Monoclinic SiGe3C6 from first principles

SiGe3C6 was derived from Si2C3 (Cm; itself made from C by substitution) by replacing 75% of the Si by Ge in an ordered pattern.

How was it computed?
Structure relaxed by r2SCAN in the program VASP. Also run on that structure: the hybrid HSE06 (VASP). Relaxed separately: PBEsol (GPAW).

Computing times, on virtual CPUs of a shared Intel Xeon server
Method | k-points | One run
r2SCAN (VASP) | 9×9×9 | not given
r2SCAN (GPAW) | 9×9×9 | 5 min on 8 CPUs
PBEsol (GPAW) | 9×9×9 | 3 min on 4 CPUs
HSE06 (VASP) | 5×5×5 | not given
One run is the wall time to compute the 10-atom cell from scratch, at fixed geometry with those k-points, plus any analysis of its bands, orbitals and charges, which differs between methods.

The formation energy's elemental references include diamond-cubic C.

What does the calculation predict?
Property | r2SCAN | HSE06 | PBEsol
Band gap (eV) | 0.49 | 1.09 | 0.06
Formation energy (eV/atom) | 0.511 | n/a | 0.535
Volume per atom (Å³) | 10.46 | n/a | 10.43
Harmonic-mean electron mass (m_e) | 0.445 | n/a | n/a
Harmonic-mean hole mass (m_e) | 0.32 | n/a | n/a

In r2SCAN the gap is indirect; the valence edge is mainly C p and Ge p. The tight-binding model GFN1-xTB disagrees on the harmonic-mean electron mass, giving 0.990 m_e.

What is known of its stability?
At 0 K, the machine-learned potential MACE-MPA-0 finds no imaginary vibration in a supercell of 80 atoms. In r2SCAN it is unstable against its elements.

Where are the atoms?
Monoclinic, Cm (No. 8), with a = 10.350 Å, b = 3.067 Å, c = 7.546 Å, β = 119.2°
C 2a (0.6209, 0, 0.177), 2a (0.6084, 0, 0.376), 2a (0.1710, 0, 0.789), 2a (0.7795, 0, 0.198), 2a (0.4224, 0, 0.622), 2a (0.0077, 0, 0.741)
Ge 2a (0.0109, 0, 0.008), 2a (0.2081, 0, 0.550), 2a (0.4040, 0, 0.348)
Si 2a (0.7672, 0, 0.942)

Si has 3 C at 1.87 to 1.89 and 1 Ge at 2.32 Å.